Relaxed structures: BiSbSeTe2

A uniaxial stress strained BiSbSeTe2 along [100]. Positive strain is tensile. Indices refer to the conventional cell of the ordered crystal (P21/m). On the hexagonal axes of the simpler crystal in which Sb and Bi aren't told apart, [100] is of the type <10-10>. The atoms and the rest of the lattice relaxed, so that the only stress is the imposed one.

BiSbSeTe2 (P21/m), -2.4% uniaxial strain along [100], relaxed in PBE+D3(BJ) (VASP):
{"group": "P2_1/m", "cell": {"a": 7.18, "b": 4.271, "c": 10.193, "beta": 102.56}, "sites": [["Bi", "2e", 0.142, 0.25, 0.6779], ["Sb", "2e", 0.3539, 0.25, 0.3124], ["Se", "2e", 0.2564, 0.75, 0.4964], ["Te", "2e", 0.0309, 0.75, 0.8605], ["Te", "2e", 0.4592, 0.75, 0.1378]]}

BiSbSeTe2 (P21/m), -1.2% uniaxial strain along [100], relaxed in PBE+D3(BJ) (VASP):
{"group": "P2_1/m", "cell": {"a": 7.268, "b": 4.257, "c": 10.171, "beta": 103.23}, "sites": [["Bi", "2e", 0.1422, 0.25, 0.6782], ["Sb", "2e", 0.3537, 0.25, 0.3128], ["Se", "2e", 0.2559, 0.75, 0.4966], ["Te", "2e", 0.0309, 0.75, 0.8608], ["Te", "2e", 0.4583, 0.75, 0.1379]]}

BiSbSeTe2 (P21/m), +1.2% uniaxial strain along [100], relaxed in PBE+D3(BJ) (VASP):
{"group": "P2_1/m", "cell": {"a": 7.445, "b": 4.231, "c": 10.135, "beta": 104.53}, "sites": [["Bi", "2e", 0.1427, 0.25, 0.6788], ["Sb", "2e", 0.3531, 0.25, 0.3136], ["Se", "2e", 0.2551, 0.75, 0.4971], ["Te", "2e", 0.0307, 0.75, 0.8607], ["Te", "2e", 0.4568, 0.75, 0.1384]]}

BiSbSeTe2 (P21/m), +2.4% uniaxial strain along [100], relaxed in PBE+D3(BJ) (VASP):
{"group": "P2_1/m", "cell": {"a": 7.533, "b": 4.221, "c": 10.106, "beta": 105.16}, "sites": [["Bi", "2e", 0.1431, 0.25, 0.6791], ["Sb", "2e", 0.3526, 0.25, 0.3136], ["Se", "2e", 0.2543, 0.75, 0.4972], ["Te", "2e", 0.0307, 0.75, 0.861], ["Te", "2e", 0.4558, 0.75, 0.1383]]}

BiSbSeTe2 (P21/m), +2.4% uniaxial strain along [100], other dimensions held, relaxed in PBE+D3(BJ) (VASP):
{"group": "P2_1/m", "cell": {"a": 7.533, "b": 4.243, "c": 10.169, "beta": 104.23}, "sites": [["Bi", "2e", 0.1408, 0.25, 0.6779], ["Sb", "2e", 0.3545, 0.25, 0.3146], ["Se", "2e", 0.2536, 0.75, 0.4972], ["Te", "2e", 0.0255, 0.75, 0.8581], ["Te", "2e", 0.4605, 0.75, 0.1411]]}
